Crystal record: Sc4Ru2NiGa (R-3m)

The starting structure is a calculated one from the Alexandria database (agm004791587).

How was it computed?
Structure relaxed by r2SCAN in the program VASP. Also run on that structure: the hybrid HSE06 (VASP). Relaxed separately: PBEsol (GPAW) and the machine-learned potential SevenNet-0.

Computing times, on virtual CPUs of a shared AMD EPYC server
Method | k-points | One run
r2SCAN (VASP) | 9×9×9 | not given
r2SCAN (GPAW) | 9×9×9 | 31 min on 8 CPUs
PBEsol (GPAW) | 9×9×9 | 9.4 min on 8 CPUs
LAK (VASP) | 9×9×9 | not given
HSE06 (VASP) | 8×8×8 | not given
SevenNet-0 | n/a | under 1 s on 1 CPU
One run is the wall time to compute the 8-atom cell from scratch, at fixed geometry with those k-points, plus any analysis of its bands, orbitals and charges, which differs between methods. HSE06 (VASP) takes its exact exchange from every second k-point along each axis.

The properties listed below are for a state with no moment on Ni. HSE06 tends to make a metal's bands too wide and its moments too large, so a GGA is often nearer to measurement. The density of states is a broadened average over interpolated bands, and can be 20% or more from the value at the Fermi level itself.

Where are the atoms?
{"space_group": "R-3m (No. 166, hexagonal axes)", "abc_angstrom": [4.553, 4.553, 22.36], "angles": [90, 90, 120], "sites": [["Sc", "6c", 0, 0, 0.1212], ["Sc", "6c", 0, 0, 0.372], ["Ni", "3a", 0, 0, 0], ["Ga", "3b", 0, 0, 0.5], ["Ru", "6c", 0, 0, 0.2492]]}

What does the calculation predict?
Method | Formation energy (eV/atom) | Volume per atom (Å³) | Bulk modulus (GPa) | Density of states at E_F (states/eV per atom)
r2SCAN | −0.620 | 16.72 | n/a | 0.44
HSE06 | n/a | n/a | n/a | 0.28
PBEsol | −0.573 | 16.26 | n/a | 0.50
SevenNet-0 | −0.615 | 16.83 | 123 | n/a

It has no band gap in r2SCAN. It has none in HSE06 either.

What is known of its stability?
At 0 K, SevenNet-0 finds no imaginary vibration in a supercell of 64 atoms.